Relaxed structures: Ga2InP2As

One point defect at a time was put into Ga2InP2As: Ga-on-In antisite; P vacancy; Ga vacancy. The perfect cell has 30 atoms. Its lattice was held, and the atoms relaxed.

Ga2InP2As (Cm), relaxed in PBEsol:
{"group": "Cm", "cell": {"a": 6.921, "b": 12.008, "c": 3.978, "beta": 125.08}, "sites": [["As", "2a", 0.2793, 0, 0.7794], ["Ga", "4b", 0.0046, 0.3263, 0.0045], ["In", "2a", 0.4875, 0.5, 0.9876], ["P", "4b", 0.237, 0.324, 0.737]]}

A neutral Ga-on-In antisite in Ga2InP2As (Cm), 30-atom cell, relaxed in PBEsol:
30
Lattice="-5.9667 -6.004 -2.8319 -5.9667 6.004 -2.8319 7.9556 0 -5.6639" pbc="T T T"
As -5.867 0 -9.83
As -2.096 0 -9.824
Ga -2.016 -2.073 -8.487
Ga 1.985 -2.11 -8.47
Ga -2.016 2.073 -8.487
Ga 1.985 2.11 -8.47
P -0.015 -2.098 -7.169
P 3.981 -2.115 -7.16
P -0.015 2.098 -7.169
P 3.981 2.115 -7.16
P -3.996 -2.131 -7.142
P -3.996 2.131 -7.142
Ga 0.008 -3.926 -5.67
In -7.983 0 -5.729
In -3.999 0 -5.744
In 0.018 0 -5.723
In 4.011 0 -5.744
Ga 0.008 3.926 -5.67
Ga -3.982 -3.936 -5.601
Ga -3.982 3.936 -5.601
P -1.964 -3.888 -4.315
P -1.964 3.888 -4.315
P -5.963 -4.004 -4.242
P -5.963 4.004 -4.242
As -5.986 0 -4.08
As -1.996 0 -4.096
As 2.025 0 -4.076
Ga -1.963 -2.067 -2.791
Ga -1.963 2.067 -2.791
Ga -0.001 0 -0.056

A neutral P vacancy in Ga2InP2As (Cm), 30-atom cell, relaxed in PBEsol:
29
Lattice="-5.9667 -6.004 -2.8319 -5.9667 6.004 -2.8319 7.9556 0 -5.6639" pbc="T T T"
As -1.734 -0.012 -9.912
As -5.916 -0.095 -9.704
Ga -1.98 -2.078 -8.484
Ga 1.882 -2.052 -8.507
Ga -1.959 1.985 -8.518
Ga 1.973 1.993 -8.494
P 3.911 -2.128 -7.153
P -3.921 -2.209 -7.063
P -0.052 -2.242 -7.064
P -3.899 2.015 -7.132
P 0.006 2.072 -7.149
P 3.947 2.085 -7.149
In -7.952 0.666 -6.415
In -0.018 -0.059 -5.766
In -4.064 -0.079 -5.666
In -11.855 -0.011 -5.674
In 3.998 -0.008 -5.684
Ga -3.906 3.864 -5.671
Ga 0.016 3.823 -5.564
Ga 0.02 -4.08 -5.484
Ga -3.954 -4.045 -5.468
P -6.028 -3.916 -4.286
As -6.235 0.019 -4.251
P -5.911 3.849 -4.308
P -1.98 4.051 -4.286
As 1.96 -0.04 -4.078
As -2.004 0.081 -4.088
Ga -2.028 2.212 -2.782
Ga -1.986 -1.771 -2.544

A neutral Ga vacancy in Ga2InP2As (Cm), 30-atom cell, relaxed in PBEsol:
29
Lattice="-5.9667 -6.004 -2.8319 -5.9667 6.004 -2.8319 7.9556 0 -5.6639" pbc="T T T"
As -2.001 -0.018 -9.738
As -5.957 0.374 -9.44
Ga 1.981 2.06 -8.481
Ga -1.944 -2.121 -8.421
Ga 1.953 -2.109 -8.418
Ga -2.021 2.074 -8.432
P -4.098 2.103 -7.297
P -3.983 -2.122 -7.152
P 0.012 -2.263 -7.056
P 4.001 -2.124 -7.148
P 0.005 2.14 -7.143
P 3.987 2.093 -7.149
In 0.025 -0.057 -5.791
In -7.998 0.065 -5.829
In -3.966 0.051 -5.804
In 4.115 -0.011 -5.684
In 7.807 -0.03 -5.662
Ga -4.001 3.864 -5.698
Ga 0.005 4.031 -5.683
Ga -3.952 -3.921 -5.58
P -1.869 -3.893 -4.477
P -1.997 3.888 -4.355
P -5.971 -3.92 -4.293
P -5.984 3.884 -4.331
As -5.993 -0.029 -4.111
As -1.966 -0.01 -4.088
As 2.021 0.001 -4.082
Ga -1.998 -2.173 -2.868
Ga -1.979 2.093 -2.81
